Relaxed structures: Mg2Zn3S2Te3

In Mg2Zn3S2Te3, every Zn atom was replaced by Mn, Cd or Hg. Each began in the structure of Mg2Zn3S2Te3, and the atoms and the lattice relaxed within its symmetry.

Mg2Zn3S2Te3 (R3m), relaxed in r2SCAN (VASP):
{"group": "R3m", "cell": {"a": 4.203, "c": 51.904}, "sites": [["Mg", "3a", 0, 0, 0.6974], ["Mg", "3a", 0, 0, 0.9002], ["S", "3a", 0, 0, 0.1483], ["S", "3a", 0, 0, 0.3514], ["Te", "3a", 0, 0, 0.5442], ["Te", "3a", 0, 0, 0.7513], ["Te", "3a", 0, 0, 0.954], ["Zn", "3a", 0, 0, 0.1034], ["Zn", "3a", 0, 0, 0.3064], ["Zn", "3a", 0, 0, 0.4932]]}

Mg2Mn3S2Te3 (R3m), spin-polarized, relaxed in PBEsol (VASP):
{"group": "R3m", "cell": {"a": 4.242, "c": 52.36}, "sites": [["Mg", "3a", 0, 0, 0.1003], ["Mg", "3a", 0, 0, 0.3029], ["Mn", "3a", 0, 0, 0.5076], ["Mn", "3a", 0, 0, 0.6928], ["Mn", "3a", 0, 0, 0.8956], ["S", "3a", 0, 0, 0.648], ["S", "3a", 0, 0, 0.8505], ["Te", "3a", 0, 0, 0.0469], ["Te", "3a", 0, 0, 0.2496], ["Te", "3a", 0, 0, 0.4559]]}

Mg2Cd3S2Te3 (R3m), relaxed in PBEsol (VASP):
{"group": "R3m", "cell": {"a": 4.369, "c": 53.891}, "sites": [["Cd", "3a", 0, 0, 0.1024], ["Cd", "3a", 0, 0, 0.3062], ["Cd", "3a", 0, 0, 0.495], ["Mg", "3a", 0, 0, 0.6966], ["Mg", "3a", 0, 0, 0.9001], ["S", "3a", 0, 0, 0.1492], ["S", "3a", 0, 0, 0.3531], ["Te", "3a", 0, 0, 0.5473], ["Te", "3a", 0, 0, 0.7483], ["Te", "3a", 0, 0, 0.9518]]}

Mg2Hg3S2Te3 (R3m), relaxed in PBEsol (VASP):
{"group": "R3m", "cell": {"a": 4.39, "c": 53.906}, "sites": [["Hg", "3a", 0, 0, 0.1021], ["Hg", "3a", 0, 0, 0.3063], ["Hg", "3a", 0, 0, 0.4952], ["Mg", "3a", 0, 0, 0.6959], ["Mg", "3a", 0, 0, 0.9], ["S", "3a", 0, 0, 0.1491], ["S", "3a", 0, 0, 0.3536], ["Te", "3a", 0, 0, 0.5478], ["Te", "3a", 0, 0, 0.748], ["Te", "3a", 0, 0, 0.952]]}

Mg2Cd3S2Te3 (R3m), held on the lattice of Mg2Zn3S2Te3, relaxed in r2SCAN (VASP):
{"group": "R3m", "cell": {"a": 4.203, "c": 51.902}, "sites": [["Cd", "3a", 0, 0, 0.5051], ["Cd", "3a", 0, 0, 0.693], ["Cd", "3a", 0, 0, 0.8975], ["Mg", "3a", 0, 0, 0.0999], ["Mg", "3a", 0, 0, 0.3043], ["S", "3a", 0, 0, 0.6457], ["S", "3a", 0, 0, 0.8503], ["Te", "3a", 0, 0, 0.0488], ["Te", "3a", 0, 0, 0.253], ["Te", "3a", 0, 0, 0.4525]]}

Mg2Cd3S2Te3 (R3m), held on the lattice of Mg2Zn3S2Te3, relaxed in PBEsol (VASP):
{"group": "R3m", "cell": {"a": 4.177, "c": 51.732}, "sites": [["Cd", "3a", 0, 0, 0.1024], ["Cd", "3a", 0, 0, 0.3075], ["Cd", "3a", 0, 0, 0.4945], ["Mg", "3a", 0, 0, 0.6954], ["Mg", "3a", 0, 0, 0.9003], ["S", "3a", 0, 0, 0.1495], ["S", "3a", 0, 0, 0.3546], ["Te", "3a", 0, 0, 0.547], ["Te", "3a", 0, 0, 0.747], ["Te", "3a", 0, 0, 0.9516]]}
